Relaxed structures: Pt2GeSi2

One point defect at a time was put into Pt2GeSi2: Si vacancy (4-fold site); Si vacancy (5-fold site); Pt vacancy (9-fold site). The perfect cell has 30 atoms. Its lattice was held, and the atoms relaxed.

Pt2GeSi2 (P-1), relaxed in r2SCAN:
{"group": "P-1", "cell": {"a": 3.629, "b": 5.992, "c": 7.872, "alpha": 87.78, "beta": 90.0, "gamma": 90.0}, "sites": [["Ge", "2i", 0.2506, 0.4326, 0.3636], ["Pt", "2i", 0.2496, 0.7001, 0.8409], ["Pt", "2i", 0.2497, 0.8148, 0.4757], ["Si", "2i", 0.25, 0.0849, 0.7206], ["Si", "2i", 0.2507, 0.3124, 0.9636]]}

Pt2GeSi2 (P-1), relaxed in PBEsol:
{"group": "P-1", "cell": {"a": 3.602, "b": 5.968, "c": 7.87, "alpha": 92.52, "beta": 90.0, "gamma": 90.0}, "sites": [["Ge", "2i", 0.2505, 0.4352, 0.638], ["Pt", "2i", 0.2495, 0.701, 0.1598], ["Pt", "2i", 0.2498, 0.8163, 0.5229], ["Si", "2i", 0.25, 0.0859, 0.2795], ["Si", "2i", 0.2507, 0.3121, 0.0374]]}

A neutral Si vacancy (4-fold site) in Pt2GeSi2 (P-1), 30-atom cell, relaxed in r2SCAN:
29
Lattice="5.9915 -3.6287 0.029 -0.3436 3.6287 7.8648 -5.9915 -7.2574 -0.029" pbc="T T T"
Si -4.095 -6.38 0.25
Si 1.856 -6.35 0.316
Si 1.916 -2.702 0.271
Pt -1.911 -6.333 1.307
Pt -1.864 -2.735 1.253
Pt 4.104 -2.723 1.324
Si -5.582 -6.36 2.157
Si 0.381 -6.35 2.202
Si 0.411 -2.713 2.167
Ge -2.715 -4.555 2.821
Ge 3.305 -4.506 2.839
Ge 3.239 -0.912 2.803
Pt -5.036 -4.541 3.703
Pt 0.96 -4.527 3.712
Pt 0.938 -0.912 3.746
Pt -1.297 -2.704 4.142
Pt -1.281 -6.361 4.158
Pt 4.721 -2.714 4.186
Ge -3.614 -6.369 5.001
Ge -3.627 -2.718 5.024
Ge 2.396 -2.711 5.015
Si -0.682 -4.528 5.574
Si -0.756 -0.903 5.691
Si 5.251 -0.91 5.726
Pt -4.516 -4.541 6.574
Pt 1.472 -4.514 6.622
Pt 1.51 -0.931 6.625
Si -2.235 -0.944 7.579
Si 3.795 -0.88 7.628

A neutral Si vacancy (4-fold site) in Pt2GeSi2 (P-1), 30-atom cell, relaxed in PBEsol:
29
Lattice="5.9682 -3.6017 0.0131 -0.363 3.6017 7.8613 -5.9682 -7.2033 -0.0131" pbc="T T T"
Si -4.086 -6.329 0.272
Si 1.856 -6.31 0.315
Si 1.898 -2.68 0.271
Pt -1.895 -6.324 1.295
Pt -1.85 -2.717 1.257
Pt 4.088 -2.663 1.301
Si -5.571 -6.303 2.17
Si 0.377 -6.311 2.192
Si 0.411 -2.691 2.172
Ge -2.715 -4.535 2.807
Ge 3.27 -4.464 2.807
Ge 3.203 -0.901 2.812
Pt -5.029 -4.507 3.728
Pt 0.931 -4.502 3.722
Pt 0.908 -0.895 3.752
Pt -1.273 -6.322 4.146
Pt -1.29 -2.684 4.121
Pt 4.696 -2.685 4.159
Ge -3.596 -6.317 5.026
Ge -3.606 -2.698 5.025
Ge 2.376 -2.695 5.013
Si -0.727 -4.493 5.598
Si -0.778 -0.894 5.683
Si 5.22 -0.903 5.719
Pt -4.504 -4.499 6.584
Pt 1.447 -4.488 6.604
Pt 1.48 -0.927 6.614
Si -2.238 -0.951 7.579
Si 3.763 -0.86 7.617

A neutral Si vacancy (5-fold site) in Pt2GeSi2 (P-1), 30-atom cell, relaxed in r2SCAN:
29
Lattice="5.9915 -3.6287 0.029 -0.3436 3.6287 7.8648 -5.9915 -7.2574 -0.029" pbc="T T T"
Si -4.136 -6.422 0.339
Si 1.809 -6.305 0.339
Si 1.805 -2.685 0.315
Pt -1.808 -6.608 1.024
Pt 4.153 -2.481 1.131
Pt -1.939 -2.75 1.222
Si -5.624 -6.322 2.21
Si 0.338 -2.71 2.23
Si 0.367 -6.367 2.25
Ge 3.207 -4.428 2.77
Ge -2.612 -4.572 2.925
Ge 3.215 -0.909 2.907
Pt -5.03 -4.549 3.754
Pt 0.861 -4.516 3.763
Pt 0.883 -0.872 3.766
Pt -1.417 -2.531 4.037
Pt -1.333 -6.459 4.07
Pt 4.619 -2.732 4.201
Ge -3.61 -6.352 5.039
Ge -3.68 -2.646 5.035
Ge 2.249 -2.759 5.058
Si -0.854 -0.924 5.723
Si 5.193 -0.908 5.724
Pt -4.582 -4.518 6.607
Pt 1.244 -4.563 6.732
Pt 1.433 -0.896 6.653
Si -0.977 -4.566 7.603
Si -2.373 -0.979 7.603
Si 3.74 -0.848 7.65

A neutral Si vacancy (5-fold site) in Pt2GeSi2 (P-1), 30-atom cell, relaxed in PBEsol:
29
Lattice="5.9682 -3.6017 0.0131 -0.363 3.6017 7.8613 -5.9682 -7.2033 -0.0131" pbc="T T T"
Si 1.794 -6.27 0.343
Si 1.787 -2.672 0.313
Si -4.142 -6.356 0.362
Pt -1.813 -6.578 1.017
Pt 4.128 -2.438 1.11
Pt -1.928 -2.734 1.234
Si -5.626 -6.265 2.229
Si 0.346 -6.329 2.25
Si 0.338 -2.689 2.23
Ge 3.171 -4.389 2.745
Ge -2.622 -4.557 2.905
Ge 3.191 -0.886 2.899
Pt -5.024 -4.517 3.786
Pt 0.825 -4.487 3.775
Pt 0.865 -0.857 3.771
Pt -1.402 -2.528 4.03
Pt -1.315 -6.397 4.093
Pt 4.603 -2.703 4.182
Ge -3.655 -2.628 5.039
Ge -3.584 -6.303 5.078
Ge 2.243 -2.741 5.052
Si -0.868 -0.924 5.718
Si 5.171 -0.902 5.726
Pt -4.559 -4.474 6.628
Pt 1.406 -0.9 6.641
Pt 1.217 -4.529 6.698
Si -1.012 -4.535 7.54
Si -2.385 -0.972 7.595
Si 3.707 -0.839 7.641

A neutral Pt vacancy (9-fold site) in Pt2GeSi2 (P-1), 30-atom cell, relaxed in r2SCAN:
29
Lattice="5.9915 -3.6287 0.029 -0.3436 3.6287 7.8648 -5.9915 -7.2574 -0.029" pbc="T T T"
Si 1.891 -6.37 0.213
Si -4.109 -6.316 0.281
Si 1.923 -2.722 0.333
Pt -1.855 -6.167 1.303
Pt -1.893 -2.913 1.301
Pt 4.162 -2.715 1.324
Si -5.569 -6.455 2.161
Si 0.417 -6.216 2.167
Si 0.402 -2.753 2.216
Ge -3.661 -4.53 2.71
Ge 3.337 -4.598 2.854
Ge 3.402 -0.859 2.887
Pt 0.986 -4.55 3.759
Pt 1.043 -0.891 3.754
Pt -1.202 -6.38 4.187
Pt -1.224 -2.701 4.161
Pt 4.775 -2.722 4.164
Ge -3.612 -2.88 4.846
Ge -3.596 -6.194 4.877
Ge 2.417 -2.713 5.01
Si -0.69 -0.909 5.639
Si -0.777 -4.521 5.694
Si 5.263 -0.927 5.713
Pt 1.523 -4.588 6.566
Pt -4.474 -4.524 6.639
Pt 1.581 -0.855 6.604
Si -2.196 -0.914 7.472
Si -2.193 -4.456 7.694
Si 3.83 -0.985 7.712

A neutral Pt vacancy (9-fold site) in Pt2GeSi2 (P-1), 30-atom cell, relaxed in PBEsol:
29
Lattice="5.9682 -3.6017 0.0131 -0.363 3.6017 7.8613 -5.9682 -7.2033 -0.0131" pbc="T T T"
Si 1.872 -6.338 0.225
Si -4.105 -6.255 0.329
Si 1.911 -2.701 0.319
Pt -1.846 -6.098 1.321
Pt -1.879 -2.91 1.306
Pt 4.144 -2.695 1.304
Si -5.558 -6.387 2.199
Si 0.415 -6.194 2.191
Si 0.404 -2.731 2.206
Ge -3.547 -4.49 2.728
Ge 3.299 -4.567 2.82
Ge 3.357 -0.851 2.86
Pt 0.963 -4.511 3.767
Pt 1.014 -0.897 3.755
Pt -1.238 -2.698 4.136
Pt 4.756 -2.703 4.129
Pt -1.227 -6.308 4.157
Ge -3.608 -6.156 4.933
Ge -3.617 -2.85 4.875
Ge 2.415 -2.706 5.018
Si -0.699 -0.914 5.628
Si -0.807 -4.484 5.695
Si 5.233 -0.904 5.663
Pt 1.481 -4.571 6.555
Pt 1.56 -0.864 6.591
Pt -4.489 -4.462 6.654
Si -2.211 -0.911 7.444
Si -2.21 -4.407 7.693
Si 3.815 -0.986 7.679
